Relaxed structures: Pd3Au

Biaxial strain was applied to Pd3Au in the (100) plane. Positive strain is tensile. The atoms and the rest of the lattice relaxed, so that the only stress is the imposed one.

Pd3Au (I4/mmm), relaxed in SCAN+rVV10 (VASP):
{"group": "I4/mmm", "cell": {"a": 3.939, "c": 7.837}, "sites": [["Au", "2b", 0, 0, 0.5], ["Pd", "2a", 0, 0, 0], ["Pd", "4d", 0, 0.5, 0.25]]}

Pd3Au (I4/mmm), relaxed in HSE12 (our DFT code):
{"group": "I4/mmm", "cell": {"a": 3.877, "c": 8.296}, "sites": [["Au", "2b", 0, 0, 0.5], ["Pd", "2a", 0, 0, 0], ["Pd", "4d", 0, 0.5, 0.25]]}

Pd3Au (I4/mmm), -0.75% biaxial strain in the (100) plane, relaxed in r2SCAN (our DFT code):
{"group": "Immm", "cell": {"a": 3.933, "b": 4.013, "c": 7.861}, "sites": [["Au", "2c", 0, 0, 0.5], ["Pd", "2a", 0, 0, 0], ["Pd", "4j", 0, 0.5, 0.2506]]}

Pd3Au (I4/mmm), -0.75% biaxial strain in the (100) plane, relaxed in PBEsol (our DFT code):
{"group": "Immm", "cell": {"a": 3.905, "b": 3.98, "c": 7.765}, "sites": [["Au", "2c", 0, 0, 0.5], ["Pd", "2a", 0, 0, 0], ["Pd", "4j", 0, 0.5, 0.2505]]}

Pd3Au (I4/mmm), -0.75% biaxial strain in the (100) plane, relaxed in r2SCAN+D3(BJ) (our DFT code):
{"group": "Immm", "cell": {"a": 3.908, "b": 3.988, "c": 7.816}, "sites": [["Au", "2c", 0, 0, 0.5], ["Pd", "2a", 0, 0, 0], ["Pd", "4j", 0, 0.5, 0.2507]]}

Pd3Au (I4/mmm), -0.75% biaxial strain in the (100) plane, relaxed in SCAN+rVV10 (VASP):
{"group": "Immm", "cell": {"a": 3.909, "b": 3.988, "c": 7.779}, "sites": [["Au", "2c", 0, 0, 0.5], ["Pd", "2a", 0, 0, 0], ["Pd", "4j", 0, 0.5, 0.2505]]}

Pd3Au (I4/mmm), -0.75% biaxial strain in the (100) plane, relaxed in HSE06 (our DFT code):
{"group": "Immm", "cell": {"a": 3.857, "b": 3.946, "c": 8.197}, "sites": [["Au", "2c", 0, 0, 0.5], ["Pd", "2a", 0, 0, 0], ["Pd", "4j", 0, 0.5, 0.251]]}

Pd3Au (I4/mmm), -1.5% biaxial strain in the (100) plane, relaxed in r2SCAN (our DFT code):
{"group": "Immm", "cell": {"a": 3.904, "b": 4.062, "c": 7.801}, "sites": [["Au", "2c", 0, 0, 0.5], ["Pd", "2a", 0, 0, 0], ["Pd", "4j", 0, 0.5, 0.2512]]}

Pd3Au (I4/mmm), -1.5% biaxial strain in the (100) plane, relaxed in PBEsol (our DFT code):
{"group": "Immm", "cell": {"a": 3.875, "b": 4.026, "c": 7.706}, "sites": [["Au", "2c", 0, 0, 0.5], ["Pd", "2a", 0, 0, 0], ["Pd", "4j", 0, 0.5, 0.2509]]}

Pd3Au (I4/mmm), -1.5% biaxial strain in the (100) plane, relaxed in r2SCAN+D3(BJ) (our DFT code):
{"group": "Immm", "cell": {"a": 3.879, "b": 4.037, "c": 7.756}, "sites": [["Au", "2c", 0, 0, 0.5], ["Pd", "2a", 0, 0, 0], ["Pd", "4j", 0, 0.5, 0.2513]]}

Pd3Au (I4/mmm), -1.5% biaxial strain in the (100) plane, relaxed in SCAN+rVV10 (VASP):
{"group": "Immm", "cell": {"a": 3.88, "b": 4.037, "c": 7.72}, "sites": [["Au", "2c", 0, 0, 0.5], ["Pd", "2a", 0, 0, 0], ["Pd", "4j", 0, 0.5, 0.2511]]}

Pd3Au (I4/mmm), -1.5% biaxial strain in the (100) plane, relaxed in HSE06 (our DFT code):
{"group": "Immm", "cell": {"a": 3.828, "b": 4.014, "c": 8.135}, "sites": [["Au", "2c", 0, 0, 0.5], ["Pd", "2a", 0, 0, 0], ["Pd", "4j", 0, 0.5, 0.2526]]}

Pd3Au (I4/mmm), -2.25% biaxial strain in the (100) plane, relaxed in r2SCAN (our DFT code):
{"group": "Immm", "cell": {"a": 3.874, "b": 4.11, "c": 7.742}, "sites": [["Au", "2c", 0, 0, 0.5], ["Pd", "2a", 0, 0, 0], ["Pd", "4j", 0, 0.5, 0.2518]]}

Pd3Au (I4/mmm), -2.25% biaxial strain in the (100) plane, relaxed in PBEsol (our DFT code):
{"group": "Immm", "cell": {"a": 3.846, "b": 4.072, "c": 7.647}, "sites": [["Au", "2c", 0, 0, 0.5], ["Pd", "2a", 0, 0, 0], ["Pd", "4j", 0, 0.5, 0.2514]]}

Pd3Au (I4/mmm), -2.25% biaxial strain in the (100) plane, relaxed in optB88-vdW (VASP):
{"group": "Immm", "cell": {"a": 3.904, "b": 4.141, "c": 7.797}, "sites": [["Au", "2c", 0, 0, 0.5], ["Pd", "2a", 0, 0, 0], ["Pd", "4j", 0, 0.5, 0.2518]]}

Pd3Au (I4/mmm), -2.25% biaxial strain in the (100) plane, relaxed in r2SCAN+D3(BJ) (our DFT code):
{"group": "Immm", "cell": {"a": 3.849, "b": 4.085, "c": 7.697}, "sites": [["Au", "2c", 0, 0, 0.5], ["Pd", "2a", 0, 0, 0], ["Pd", "4j", 0, 0.5, 0.2519]]}

Pd3Au (I4/mmm), -2.25% biaxial strain in the (100) plane, relaxed in SCAN+rVV10 (VASP):
{"group": "Immm", "cell": {"a": 3.85, "b": 4.085, "c": 7.661}, "sites": [["Au", "2c", 0, 0, 0.5], ["Pd", "2a", 0, 0, 0], ["Pd", "4j", 0, 0.5, 0.2515]]}

Pd3Au (I4/mmm), -2.25% biaxial strain in the (100) plane, relaxed in HSE06 (our DFT code):
{"group": "Immm", "cell": {"a": 3.799, "b": 4.068, "c": 8.073}, "sites": [["Au", "2c", 0, 0, 0.5], ["Pd", "2a", 0, 0, 0], ["Pd", "4j", 0, 0.5, 0.2537]]}

Pd3Au (I4/mmm), -2.25% biaxial strain in the (100) plane, relaxed in HSE12 (our DFT code):
{"group": "Immm", "cell": {"a": 3.79, "b": 4.07, "c": 8.11}, "sites": [["Au", "2c", 0, 0, 0.5], ["Pd", "2a", 0, 0, 0], ["Pd", "4j", 0, 0.5, 0.2554]]}

Pd3Au (I4/mmm), -2.25% biaxial strain in the (100) plane, other dimensions held, relaxed in r2SCAN (our DFT code):
{"group": "Immm", "cell": {"a": 3.874, "b": 3.963, "c": 7.742}, "sites": [["Au", "2c", 0, 0, 0.5], ["Pd", "2a", 0, 0, 0], ["Pd", "4j", 0, 0.5, 0.2506]]}

Pd3Au (I4/mmm), -2.25% biaxial strain in the (100) plane, other dimensions held, relaxed in PBEsol (our DFT code):
{"group": "Immm", "cell": {"a": 3.846, "b": 3.934, "c": 7.647}, "sites": [["Au", "2c", 0, 0, 0.5], ["Pd", "2a", 0, 0, 0], ["Pd", "4j", 0, 0.5, 0.2505]]}

Pd3Au (I4/mmm), -2.25% biaxial strain in the (100) plane, other dimensions held, relaxed in r2SCAN+D3(BJ) (our DFT code):
{"group": "Immm", "cell": {"a": 3.849, "b": 3.938, "c": 7.697}, "sites": [["Au", "2c", 0, 0, 0.5], ["Pd", "2a", 0, 0, 0], ["Pd", "4j", 0, 0.5, 0.2507]]}

Pd3Au (I4/mmm), -2.25% biaxial strain in the (100) plane, other dimensions held, relaxed in SCAN+rVV10 (VASP):
{"group": "Immm", "cell": {"a": 3.85, "b": 3.939, "c": 7.661}, "sites": [["Au", "2c", 0, 0, 0.5], ["Pd", "2a", 0, 0, 0], ["Pd", "4j", 0, 0.5, 0.2505]]}

Pd3Au (I4/mmm), -2.25% biaxial strain in the (100) plane, other dimensions held, relaxed in HSE06 (our DFT code):
{"group": "Immm", "cell": {"a": 3.799, "b": 3.886, "c": 8.073}, "sites": [["Au", "2c", 0, 0, 0.5], ["Pd", "2a", 0, 0, 0], ["Pd", "4j", 0, 0.5, 0.2508]]}
